Relaxed structures: Sr2TiSnO6

Hydrostatic pressure was applied to Sr2TiSnO6. The atoms and the lattice relaxed at each pressure.

Sr2TiSnO6 (P4/mmm), at 4 GPa, relaxed in LDA (VASP):
{"group": "P4/mmm", "cell": {"a": 5.535, "c": 3.93}, "sites": [["O", "1b", 0, 0, 0.5], ["O", "1d", 0.5, 0.5, 0.5], ["O", "4j", 0.2436, 0.2436, 0], ["Sn", "1c", 0.5, 0.5, 0], ["Sr", "2e", 0, 0.5, 0.5], ["Ti", "1a", 0, 0, 0]]}

Sr2TiSnO6 (P4/mmm), at 8 GPa, relaxed in LDA (VASP):
{"group": "P4/mmm", "cell": {"a": 5.501, "c": 3.905}, "sites": [["O", "1b", 0, 0, 0.5], ["O", "1d", 0.5, 0.5, 0.5], ["O", "4j", 0.2436, 0.2436, 0], ["Sn", "1c", 0.5, 0.5, 0], ["Sr", "2e", 0, 0.5, 0.5], ["Ti", "1a", 0, 0, 0]]}

Sr2TiSnO6 (P4/mmm), at 16 GPa, relaxed in LDA (VASP):
{"group": "P4/mmm", "cell": {"a": 5.44, "c": 3.86}, "sites": [["O", "1b", 0, 0, 0.5], ["O", "1d", 0.5, 0.5, 0.5], ["O", "4j", 0.2436, 0.2436, 0], ["Sn", "1c", 0.5, 0.5, 0], ["Sr", "2e", 0, 0.5, 0.5], ["Ti", "1a", 0, 0, 0]]}
